Relaxed structures: Zr3Ta3Al2C4

In Zr3Ta3Al2C4, one Al atom in 6 (next to 6 Al, 3 Ta and 3 Zr) was replaced by Zn, Ge or Sn. All runs used one cell of 36 atoms, in which the atoms and the lattice relaxed.

Zr3Ta3Al2C4 (P3m1), relaxed in r2SCAN:
{"group": "P3m1", "cell": {"a": 3.211, "c": 19.361}, "sites": [["Al", "1a", 0, 0, 0.244], ["Al", "1a", 0, 0, 0.751], ["C", "1b", "1/3", "2/3", 0.0717], ["C", "1b", "1/3", "2/3", 0.4315], ["C", "1c", "2/3", "1/3", 0.5797], ["C", "1c", "2/3", "1/3", 0.9222], ["Ta", "1b", "1/3", "2/3", 0.6384], ["Ta", "1b", "1/3", "2/3", 0.8629], ["Ta", "1c", "2/3", "1/3", 0.1299], ["Zr", "1a", 0, 0, 0.5052], ["Zr", "1a", 0, 0, 0.9964], ["Zr", "1c", "2/3", "1/3", 0.3671]]}

Zr3Ta3Al2C4 (P3m1), relaxed in r2SCAN+SOC:
{"group": "P3m1", "cell": {"a": 3.21, "c": 19.362}, "sites": [["Al", "1a", 0, 0, 0.244], ["Al", "1a", 0, 0, 0.751], ["C", "1b", "1/3", "2/3", 0.0717], ["C", "1b", "1/3", "2/3", 0.4315], ["C", "1c", "2/3", "1/3", 0.5797], ["C", "1c", "2/3", "1/3", 0.9222], ["Ta", "1b", "1/3", "2/3", 0.6384], ["Ta", "1b", "1/3", "2/3", 0.8629], ["Ta", "1c", "2/3", "1/3", 0.1299], ["Zr", "1a", 0, 0, 0.5052], ["Zr", "1a", 0, 0, 0.9964], ["Zr", "1c", "2/3", "1/3", 0.3671]]}

Zr3Ta3Al2C4 (P3m1), relaxed in HSE06:
{"group": "P3m1", "cell": {"a": 3.202, "c": 19.3}, "sites": [["Al", "1a", 0, 0, 0.249], ["Al", "1a", 0, 0, 0.7557], ["C", "1b", "1/3", "2/3", 0.5685], ["C", "1b", "1/3", "2/3", 0.9287], ["C", "1c", "2/3", "1/3", 0.0773], ["C", "1c", "2/3", "1/3", 0.421], ["Ta", "1b", "1/3", "2/3", 0.1369], ["Ta", "1b", "1/3", "2/3", 0.362], ["Ta", "1c", "2/3", "1/3", 0.8702], ["Zr", "1a", 0, 0, 0.0036], ["Zr", "1a", 0, 0, 0.4948], ["Zr", "1c", "2/3", "1/3", 0.6324]]}

Zr3Ta3Al2C4 (P3m1), relaxed in HSE12:
{"group": "P3m1", "cell": {"a": 3.199, "c": 19.283}, "sites": [["Al", "1a", 0, 0, 0.249], ["Al", "1a", 0, 0, 0.7557], ["C", "1b", "1/3", "2/3", 0.5685], ["C", "1b", "1/3", "2/3", 0.9287], ["C", "1c", "2/3", "1/3", 0.0773], ["C", "1c", "2/3", "1/3", 0.421], ["Ta", "1b", "1/3", "2/3", 0.137], ["Ta", "1b", "1/3", "2/3", 0.362], ["Ta", "1c", "2/3", "1/3", 0.8701], ["Zr", "1a", 0, 0, 0.0036], ["Zr", "1a", 0, 0, 0.4947], ["Zr", "1c", "2/3", "1/3", 0.6324]]}

Zn substituting for Al (next to 6 Al, 3 Ta and 3 Zr) in Zr3Ta3Al2C4 (P3m1), 1 in 6, relaxed in r2SCAN:
{"group": "P31m", "cell": {"a": 5.573, "c": 19.297}, "sites": [["Al", "1a", 0, 0, 0.7511], ["Al", "2b", "1/3", "2/3", 0.2436], ["Al", "2b", "1/3", "2/3", 0.751], ["C", "3c", 0, 0.3331, 0.9224], ["C", "3c", 0, 0.3332, 0.5793], ["C", "3c", 0, 0.6655, 0.0727], ["C", "3c", 0, 0.666, 0.4305], ["Ta", "3c", 0, 0.3334, 0.13], ["Ta", "3c", 0, 0.6666, 0.6382], ["Ta", "3c", 0, 0.6666, 0.8633], ["Zn", "1a", 0, 0, 0.2448], ["Zr", "1a", 0, 0, 0.505], ["Zr", "1a", 0, 0, 0.9968], ["Zr", "2b", "1/3", "2/3", 0.5051], ["Zr", "2b", "1/3", "2/3", 0.9966], ["Zr", "3c", 0, 0.3325, 0.3668]]}

Zn substituting for Al (next to 6 Al, 3 Ta and 3 Zr) in Zr3Ta3Al2C4 (P3m1), 1 in 6, relaxed in PBEsol:
{"group": "P31m", "cell": {"a": 5.537, "c": 19.194}, "sites": [["Al", "1a", 0, 0, 0.751], ["Al", "2b", "1/3", "2/3", 0.2441], ["Al", "2b", "1/3", "2/3", 0.751], ["C", "3c", 0, 0.3331, 0.9229], ["C", "3c", 0, 0.3332, 0.5787], ["C", "3c", 0, 0.6655, 0.0725], ["C", "3c", 0, 0.6659, 0.4304], ["Ta", "3c", 0, 0.3331, 0.1299], ["Ta", "3c", 0, 0.6666, 0.6377], ["Ta", "3c", 0, 0.6666, 0.8638], ["Zn", "1a", 0, 0, 0.2449], ["Zr", "1a", 0, 0, 0.5048], ["Zr", "1a", 0, 0, 0.997], ["Zr", "2b", "1/3", "2/3", 0.5049], ["Zr", "2b", "1/3", "2/3", 0.9968], ["Zr", "3c", 0, 0.3325, 0.3671]]}

Zn substituting for Al (next to 6 Al, 3 Ta and 3 Zr) in Zr3Ta3Al2C4 (P3m1), 1 in 6, relaxed in r2SCAN+SOC:
{"group": "P31m", "cell": {"a": 5.571, "c": 19.299}, "sites": [["Al", "1a", 0, 0, 0.751], ["Al", "2b", "1/3", "2/3", 0.2435], ["Al", "2b", "1/3", "2/3", 0.751], ["C", "3c", 0, 0.3331, 0.9224], ["C", "3c", 0, 0.3332, 0.5793], ["C", "3c", 0, 0.6655, 0.0727], ["C", "3c", 0, 0.666, 0.4305], ["Ta", "3c", 0, 0.3334, 0.13], ["Ta", "3c", 0, 0.6666, 0.6382], ["Ta", "3c", 0, 0.6666, 0.8633], ["Zn", "1a", 0, 0, 0.2447], ["Zr", "1a", 0, 0, 0.505], ["Zr", "1a", 0, 0, 0.9968], ["Zr", "2b", "1/3", "2/3", 0.5051], ["Zr", "2b", "1/3", "2/3", 0.9966], ["Zr", "3c", 0, 0.3325, 0.3668]]}

Zn substituting for Al (next to 6 Al, 3 Ta and 3 Zr) in Zr3Ta3Al2C4 (P3m1), 1 in 6, relaxed in HSE06:
{"group": "P31m", "cell": {"a": 5.558, "c": 19.258}, "sites": [["Al", "1a", 0, 0, 0.751], ["Al", "2b", "1/3", "2/3", 0.2437], ["Al", "2b", "1/3", "2/3", 0.751], ["C", "3c", 0, 0.3331, 0.9227], ["C", "3c", 0, 0.3333, 0.5788], ["C", "3c", 0, 0.6656, 0.072], ["C", "3c", 0, 0.6661, 0.4308], ["Ta", "3c", 0, 0.3337, 0.1294], ["Ta", "3c", 0, 0.6666, 0.6378], ["Ta", "3c", 0, 0.6666, 0.8634], ["Zn", "1a", 0, 0, 0.245], ["Zr", "1a", 0, 0, 0.5055], ["Zr", "1a", 0, 0, 0.9965], ["Zr", "2b", "1/3", "2/3", 0.5056], ["Zr", "2b", "1/3", "2/3", 0.9963], ["Zr", "3c", 0, 0.3328, 0.3679]]}

Zn substituting for Al (next to 6 Al, 3 Ta and 3 Zr) in Zr3Ta3Al2C4 (P3m1), 1 in 6, relaxed in HSE12:
{"group": "P31m", "cell": {"a": 5.552, "c": 19.243}, "sites": [["Al", "1a", 0, 0, 0.7511], ["Al", "2b", "1/3", "2/3", 0.2436], ["Al", "2b", "1/3", "2/3", 0.7511], ["C", "3c", 0, 0.3331, 0.9228], ["C", "3c", 0, 0.3333, 0.5788], ["C", "3c", 0, 0.6656, 0.0719], ["C", "3c", 0, 0.6661, 0.4308], ["Ta", "3c", 0, 0.3338, 0.1295], ["Ta", "3c", 0, 0.6666, 0.638], ["Ta", "3c", 0, 0.6666, 0.8633], ["Zn", "1a", 0, 0, 0.245], ["Zr", "1a", 0, 0, 0.5056], ["Zr", "1a", 0, 0, 0.9965], ["Zr", "2b", "1/3", "2/3", 0.5057], ["Zr", "2b", "1/3", "2/3", 0.9962], ["Zr", "3c", 0, 0.3328, 0.3679]]}

Ge substituting for Al (next to 6 Al, 3 Ta and 3 Zr) in Zr3Ta3Al2C4 (P3m1), 1 in 6, relaxed in r2SCAN:
{"group": "P31m", "cell": {"a": 5.562, "c": 19.249}, "sites": [["Al", "1a", 0, 0, 0.751], ["Al", "2b", "1/3", "2/3", 0.2444], ["Al", "2b", "1/3", "2/3", 0.751], ["C", "3c", 0, 0.3332, 0.9233], ["C", "3c", 0, 0.3334, 0.5786], ["C", "3c", 0, 0.6665, 0.0733], ["C", "3c", 0, 0.6666, 0.4296], ["Ge", "1a", 0, 0, 0.2442], ["Ta", "3c", 0, 0.3311, 0.1327], ["Ta", "3c", 0, 0.6663, 0.8634], ["Ta", "3c", 0, 0.6667, 0.6377], ["Zr", "1a", 0, 0, 0.5034], ["Zr", "1a", 0, 0, 0.9976], ["Zr", "2b", "1/3", "2/3", 0.5035], ["Zr", "2b", "1/3", "2/3", 0.9982], ["Zr", "3c", 0, 0.3321, 0.3646]]}

Ge substituting for Al (next to 6 Al, 3 Ta and 3 Zr) in Zr3Ta3Al2C4 (P3m1), 1 in 6, relaxed in PBEsol:
{"group": "P31m", "cell": {"a": 5.523, "c": 19.166}, "sites": [["Al", "1a", 0, 0, 0.751], ["Al", "2b", "1/3", "2/3", 0.2448], ["Al", "2b", "1/3", "2/3", 0.7509], ["C", "3c", 0, 0.3333, 0.9236], ["C", "3c", 0, 0.3334, 0.5781], ["C", "3c", 0, 0.6665, 0.073], ["C", "3c", 0, 0.6666, 0.4296], ["Ge", "1a", 0, 0, 0.2445], ["Ta", "3c", 0, 0.331, 0.1324], ["Ta", "3c", 0, 0.6664, 0.8638], ["Ta", "3c", 0, 0.6667, 0.6373], ["Zr", "1a", 0, 0, 0.5034], ["Zr", "1a", 0, 0, 0.9977], ["Zr", "2b", "1/3", "2/3", 0.5035], ["Zr", "2b", "1/3", "2/3", 0.9983], ["Zr", "3c", 0, 0.3319, 0.3649]]}

Ge substituting for Al (next to 6 Al, 3 Ta and 3 Zr) in Zr3Ta3Al2C4 (P3m1), 1 in 6, relaxed in r2SCAN+SOC:
{"group": "P31m", "cell": {"a": 5.56, "c": 19.251}, "sites": [["Al", "1a", 0, 0, 0.751], ["Al", "2b", "1/3", "2/3", 0.2444], ["Al", "2b", "1/3", "2/3", 0.751], ["C", "3c", 0, 0.3332, 0.9232], ["C", "3c", 0, 0.3334, 0.5786], ["C", "3c", 0, 0.6665, 0.0733], ["C", "3c", 0, 0.6666, 0.4296], ["Ge", "1a", 0, 0, 0.2442], ["Ta", "3c", 0, 0.3311, 0.1326], ["Ta", "3c", 0, 0.6664, 0.8635], ["Ta", "3c", 0, 0.6667, 0.6377], ["Zr", "1a", 0, 0, 0.5035], ["Zr", "1a", 0, 0, 0.9976], ["Zr", "2b", "1/3", "2/3", 0.5036], ["Zr", "2b", "1/3", "2/3", 0.9982], ["Zr", "3c", 0, 0.3321, 0.3646]]}

Ge substituting for Al (next to 6 Al, 3 Ta and 3 Zr) in Zr3Ta3Al2C4 (P3m1), 1 in 6, relaxed in HSE06:
{"group": "P31m", "cell": {"a": 5.545, "c": 19.193}, "sites": [["Al", "1a", 0, 0, 0.751], ["Al", "2b", "1/3", "2/3", 0.2448], ["Al", "2b", "1/3", "2/3", 0.7509], ["C", "3c", 0, 0.3332, 0.9237], ["C", "3c", 0, 0.3334, 0.5779], ["C", "3c", 0, 0.6666, 0.073], ["C", "3c", 0, 0.6667, 0.4297], ["Ge", "1a", 0, 0, 0.2444], ["Ta", "3c", 0, 0.3309, 0.1325], ["Ta", "3c", 0, 0.6663, 0.8637], ["Ta", "3c", 0, 0.6667, 0.6372], ["Zr", "1a", 0, 0, 0.5034], ["Zr", "1a", 0, 0, 0.9976], ["Zr", "2b", "1/3", "2/3", 0.5036], ["Zr", "2b", "1/3", "2/3", 0.9983], ["Zr", "3c", 0, 0.3323, 0.3651]]}

Ge substituting for Al (next to 6 Al, 3 Ta and 3 Zr) in Zr3Ta3Al2C4 (P3m1), 1 in 6, relaxed in HSE12:
{"group": "P31m", "cell": {"a": 5.539, "c": 19.175}, "sites": [["Al", "1a", 0, 0, 0.751], ["Al", "2b", "1/3", "2/3", 0.2448], ["Al", "2b", "1/3", "2/3", 0.7509], ["C", "3c", 0, 0.3332, 0.9238], ["C", "3c", 0, 0.3334, 0.5778], ["C", "3c", 0, 0.6666, 0.073], ["C", "3c", 0, 0.6667, 0.4297], ["Ge", "1a", 0, 0, 0.2444], ["Ta", "3c", 0, 0.3307, 0.1327], ["Ta", "3c", 0, 0.6663, 0.8636], ["Ta", "3c", 0, 0.6667, 0.6373], ["Zr", "1a", 0, 0, 0.5034], ["Zr", "1a", 0, 0, 0.9976], ["Zr", "2b", "1/3", "2/3", 0.5036], ["Zr", "2b", "1/3", "2/3", 0.9983], ["Zr", "3c", 0, 0.3323, 0.365]]}

Sn substituting for Al (next to 6 Al, 3 Ta and 3 Zr) in Zr3Ta3Al2C4 (P3m1), 1 in 6, relaxed in r2SCAN:
{"group": "P31m", "cell": {"a": 5.567, "c": 19.432}, "sites": [["Al", "1a", 0, 0, 0.7511], ["Al", "2b", "1/3", "2/3", 0.2437], ["Al", "2b", "1/3", "2/3", 0.751], ["C", "3c", 0, 0.3333, 0.9215], ["C", "3c", 0, 0.3335, 0.5803], ["C", "3c", 0, 0.6674, 0.0702], ["C", "3c", 0, 0.6676, 0.4327], ["Sn", "1a", 0, 0, 0.2453], ["Ta", "3c", 0, 0.3355, 0.1286], ["Ta", "3c", 0, 0.6666, 0.8623], ["Ta", "3c", 0, 0.6668, 0.6389], ["Zr", "1a", 0, 0, 0.5059], ["Zr", "1a", 0, 0, 0.9955], ["Zr", "2b", "1/3", "2/3", 0.5062], ["Zr", "2b", "1/3", "2/3", 0.9955], ["Zr", "3c", 0, 0.3356, 0.3687]]}

Sn substituting for Al (next to 6 Al, 3 Ta and 3 Zr) in Zr3Ta3Al2C4 (P3m1), 1 in 6, relaxed in PBEsol:
{"group": "P31m", "cell": {"a": 5.529, "c": 19.337}, "sites": [["Al", "1a", 0, 0, 0.751], ["Al", "2b", "1/3", "2/3", 0.2442], ["Al", "2b", "1/3", "2/3", 0.7509], ["C", "3c", 0, 0.3333, 0.9219], ["C", "3c", 0, 0.3334, 0.5798], ["C", "3c", 0, 0.6674, 0.0699], ["C", "3c", 0, 0.6676, 0.4327], ["Sn", "1a", 0, 0, 0.2457], ["Ta", "3c", 0, 0.335, 0.1284], ["Ta", "3c", 0, 0.6666, 0.8627], ["Ta", "3c", 0, 0.6668, 0.6384], ["Zr", "1a", 0, 0, 0.5059], ["Zr", "1a", 0, 0, 0.9956], ["Zr", "2b", "1/3", "2/3", 0.506], ["Zr", "2b", "1/3", "2/3", 0.9957], ["Zr", "3c", 0, 0.3353, 0.3689]]}

Sn substituting for Al (next to 6 Al, 3 Ta and 3 Zr) in Zr3Ta3Al2C4 (P3m1), 1 in 6, relaxed in r2SCAN+SOC:
{"group": "P31m", "cell": {"a": 5.565, "c": 19.433}, "sites": [["Al", "1a", 0, 0, 0.751], ["Al", "2b", "1/3", "2/3", 0.2437], ["Al", "2b", "1/3", "2/3", 0.751], ["C", "3c", 0, 0.3333, 0.9215], ["C", "3c", 0, 0.3334, 0.5803], ["C", "3c", 0, 0.6673, 0.0702], ["C", "3c", 0, 0.6676, 0.4327], ["Sn", "1a", 0, 0, 0.2453], ["Ta", "3c", 0, 0.3355, 0.1286], ["Ta", "3c", 0, 0.6666, 0.8623], ["Ta", "3c", 0, 0.6668, 0.6389], ["Zr", "1a", 0, 0, 0.506], ["Zr", "1a", 0, 0, 0.9955], ["Zr", "2b", "1/3", "2/3", 0.5062], ["Zr", "2b", "1/3", "2/3", 0.9955], ["Zr", "3c", 0, 0.3355, 0.3687]]}

Sn substituting for Al (next to 6 Al, 3 Ta and 3 Zr) in Zr3Ta3Al2C4 (P3m1), 1 in 6, relaxed in HSE06:
{"group": "P31m", "cell": {"a": 5.551, "c": 19.367}, "sites": [["Al", "1a", 0, 0, 0.751], ["Al", "2b", "1/3", "2/3", 0.244], ["Al", "2b", "1/3", "2/3", 0.751], ["C", "3c", 0, 0.3333, 0.922], ["C", "3c", 0, 0.3335, 0.5796], ["C", "3c", 0, 0.6673, 0.0699], ["C", "3c", 0, 0.6676, 0.4327], ["Sn", "1a", 0, 0, 0.2456], ["Ta", "3c", 0, 0.3351, 0.1286], ["Ta", "3c", 0, 0.6665, 0.8625], ["Ta", "3c", 0, 0.6668, 0.6384], ["Zr", "1a", 0, 0, 0.5059], ["Zr", "1a", 0, 0, 0.9955], ["Zr", "2b", "1/3", "2/3", 0.5061], ["Zr", "2b", "1/3", "2/3", 0.9956], ["Zr", "3c", 0, 0.3355, 0.3692]]}

Sn substituting for Al (next to 6 Al, 3 Ta and 3 Zr) in Zr3Ta3Al2C4 (P3m1), 1 in 6, relaxed in HSE12:
{"group": "P31m", "cell": {"a": 5.545, "c": 19.346}, "sites": [["Al", "1a", 0, 0, 0.751], ["Al", "2b", "1/3", "2/3", 0.244], ["Al", "2b", "1/3", "2/3", 0.751], ["C", "3c", 0, 0.3332, 0.9221], ["C", "3c", 0, 0.3335, 0.5795], ["C", "3c", 0, 0.6673, 0.0699], ["C", "3c", 0, 0.6676, 0.4327], ["Sn", "1a", 0, 0, 0.2456], ["Ta", "3c", 0, 0.335, 0.1287], ["Ta", "3c", 0, 0.6665, 0.8624], ["Ta", "3c", 0, 0.6668, 0.6384], ["Zr", "1a", 0, 0, 0.5059], ["Zr", "1a", 0, 0, 0.9955], ["Zr", "2b", "1/3", "2/3", 0.5061], ["Zr", "2b", "1/3", "2/3", 0.9956], ["Zr", "3c", 0, 0.3356, 0.3691]]}
